Relaxed structures: Ta2O5

The amount of Ge in Ta2O5 was varied, by putting it in place of one O atom (site 1 of 3) in cells of 56, 28 and 14 atoms. In each cell the atoms and the lattice relaxed.

Ge substituting for O (site 1 of 3) in Ta2O5 (Pmmn), 2.5% Ge, relaxed in r2SCAN:
56
Lattice="-0.0002 0.0212 7.75 7.6477 0.0095 3.8748 -0.0018 13.2574 0.0369" pbc="T T T"
O 1.915 4.793 1.733
O 0.079 11.336 1.94
O 3.745 11.334 1.94
O 1.914 8.716 2.134
Ta 1.914 4.744 3.585
O 1.914 2.543 3.758
O 0.007 4.209 3.769
O 3.821 4.208 3.768
Ta 5.731 4.72 3.76
Ta 0.043 11.366 3.802
Ta 3.782 11.366 3.802
O 0.113 0.011 3.867
O 3.716 0.01 3.869
O 7.257 0.009 3.862
O 5.659 2.455 3.882
O 1.914 6.639 3.88
O 5.74 6.638 3.884
O 7.588 9.296 3.943
O 5.657 10.821 3.882
Ta 0.045 1.913 3.966
Ta 3.783 1.912 3.965
Ta 7.55 1.878 3.984
Ta 5.73 8.556 4.004
O 0.007 9.069 3.997
O 3.82 9.07 3.995
O 1.912 10.735 4.01
Ta 1.913 8.534 4.178
O 1.913 4.559 5.629
O 0.084 1.944 5.827
O 3.742 1.942 5.826
O 7.619 1.918 5.831
O 5.708 4.684 5.755
O 3.851 11.37 5.811
O 5.762 8.604 5.885
O 1.913 8.487 6.031
Ta 1.913 4.287 7.416
Ta 5.744 4.731 7.635
O 4.22 0.02 7.736
O 3.886 3.992 7.696
O 1.912 11.095 7.694
Ta 3.924 11.409 7.658
O 1.914 2.204 7.819
O 5.817 2.466 7.759
Ge 1.916 6.648 7.758
O 5.733 6.649 7.756
O 3.886 9.307 7.82
O 5.814 10.833 7.757
Ta 3.925 1.89 7.858
Ta 5.744 8.567 7.88
Ta 1.913 9.011 8.098
O 5.765 4.692 9.63
O 3.857 1.931 9.705
O 7.62 11.378 9.685
O 5.708 8.617 9.76
Ta 7.549 11.419 11.533
O 7.588 4.001 11.57

Ge substituting for O (site 1 of 3) in Ta2O5 (Pmmn), 5% Ge, relaxed in r2SCAN:
28
Lattice="-3.7371 -0.0306 -3.8274 3.7371 -0.0306 -3.8274 0 -13.923 -0.1092" pbc="T T T"
O -0.158 -4.197 -7.459
O -0.333 -11.953 -5.881
O 0.302 -2.051 -5.681
O -1.884 -5.178 -5.496
O 1.853 -4.842 -5.53
O 1.853 -11.839 -4.326
Ta -1.884 -9.412 -4.22
Ta 1.854 -8.888 -4.182
O 0.128 -9.807 -4.104
O -1.884 -2.564 -4.055
O -3.56 -13.948 -3.922
O -0.208 -13.948 -3.922
Ta 0.021 -12.066 -3.892
Ta 3.686 -12.066 -3.892
Ge -1.883 -6.986 -3.867
O 1.853 -6.986 -3.867
Ta 0.021 -1.907 -3.843
Ta 3.686 -1.907 -3.843
O -1.884 -11.409 -3.68
Ta 1.854 -5.085 -3.553
O 0.128 -4.166 -3.631
Ta -1.884 -4.561 -3.515
O 1.853 -2.134 -3.409
O 1.853 -9.131 -2.205
O -1.884 -8.795 -2.239
O 0.302 -11.922 -2.053
O -0.333 -2.02 -1.854
O -0.158 -9.776 -0.276

Ge substituting for O (site 1 of 3) in Ta2O5 (Pmmn), 5% Ge, relaxed in PBEsol:
28
Lattice="-3.7402 -0.033 -3.8206 3.7402 -0.033 -3.8206 0 -13.8789 -0.1179" pbc="T T T"
O -0.153 -4.193 -7.454
O -0.34 -11.912 -5.873
O 0.309 -2.055 -5.678
O -1.885 -5.174 -5.483
O 1.853 -4.851 -5.525
O 1.855 -11.761 -4.326
Ta -1.885 -9.392 -4.211
Ta 1.855 -8.867 -4.177
O 0.123 -9.775 -4.098
O -1.885 -2.551 -4.071
O -3.599 -13.906 -3.924
O -0.171 -13.906 -3.924
Ta 0.022 -12.019 -3.905
Ta 3.688 -12.019 -3.905
Ge -1.882 -6.967 -3.865
O 1.857 -6.967 -3.865
Ta 0.022 -1.914 -3.825
Ta 3.688 -1.914 -3.825
O -1.885 -11.383 -3.66
Ta 1.855 -5.067 -3.553
O 0.123 -4.159 -3.632
Ta -1.885 -4.542 -3.519
O 1.855 -2.172 -3.404
O 1.853 -9.082 -2.205
O -1.885 -8.759 -2.247
O 0.309 -11.878 -2.052
O -0.34 -2.022 -1.857
O -0.153 -9.74 -0.276

Ge substituting for O (site 1 of 3) in Ta2O5 (Pmmn), 5% Ge, relaxed in r2SCAN+D3(BJ):
28
Lattice="-3.7237 -0.0281 -3.8171 3.7237 -0.0281 -3.8171 0 -13.9019 -0.0999" pbc="T T T"
O -0.159 -4.18 -7.429
O -0.356 -11.928 -5.859
O 0.323 -2.046 -5.663
O -1.878 -5.174 -5.472
O 1.849 -4.835 -5.507
O 1.846 -11.832 -4.333
Ta -1.876 -9.396 -4.204
Ta 1.847 -8.871 -4.168
O 0.13 -9.794 -4.091
O -1.877 -2.562 -4.063
O -3.527 -13.924 -3.903
O -0.222 -13.924 -3.903
Ta 0.02 -12.047 -3.876
Ta 3.674 -12.046 -3.876
Ge -1.878 -6.973 -3.853
O 1.845 -6.973 -3.853
Ta 0.02 -1.9 -3.83
Ta 3.674 -1.9 -3.83
O -1.877 -11.385 -3.643
O 0.13 -4.153 -3.615
Ta 1.847 -5.076 -3.537
Ta -1.876 -4.551 -3.501
O 1.846 -2.115 -3.372
O 1.849 -9.112 -2.199
O -1.878 -8.773 -2.234
O 0.323 -11.901 -2.042
O -0.356 -2.018 -1.846
O -0.159 -9.767 -0.276

Ge substituting for O (site 1 of 3) in Ta2O5 (Pmmn), 10% Ge, spin-polarized, relaxed in r2SCAN:
14
Lattice="-3.7721 0 0 0 0 -3.8524 0 -14.6771 0" pbc="T T T"
O 0 -12.727 -1.926
O -1.886 -9.855 -1.926
O -1.886 -4.822 -1.926
O 0 -1.95 -1.926
Ta 0 -12.776 0
O -1.886 -12.218 0
O 0 -10.569 0
Ta -1.886 -9.974 0
Ge -1.886 -7.339 0
Ta -1.886 -4.703 0
O 0 -4.108 0
O -1.886 -2.459 0
Ta 0 -1.901 0
O 0 0 0

Ge substituting for O (site 1 of 3) in Ta2O5 (Pmmn), 10% Ge, spin-polarized, relaxed in PBEsol (doubtful):
14
Lattice="-3.7668 0 0 0 0 -3.8353 0 -14.7217 0" pbc="T T T"
O 0 -12.772 -1.918
O -1.883 -9.821 -1.918
O -1.883 -4.9 -1.918
O 0 -1.95 -1.918
Ta 0 -12.819 0
O -1.883 -12.236 0
O 0 -10.617 0
Ta -1.883 -10.031 0
Ge -1.883 -7.361 0
Ta -1.883 -4.691 0
O 0 -4.105 0
O -1.883 -2.485 0
Ta 0 -1.902 0
O 0 0 0

Ge substituting for O (site 1 of 3) in Ta2O5 (Pmmn), 10% Ge, spin-polarized, relaxed in r2SCAN+D3(BJ):
14
Lattice="-3.7633 0 0 0 0 -3.8481 0 -14.6498 0" pbc="T T T"
O 0 -12.702 -1.924
O -1.882 -9.83 -1.924
O -1.882 -4.82 -1.924
O 0 -1.948 -1.924
Ta 0 -12.751 0
O -1.882 -12.192 0
O 0 -10.547 0
Ta -1.882 -9.95 0
Ge -1.882 -7.325 0
Ta -1.882 -4.7 0
O 0 -4.103 0
O -1.882 -2.458 0
Ta 0 -1.899 0
O 0 0 0
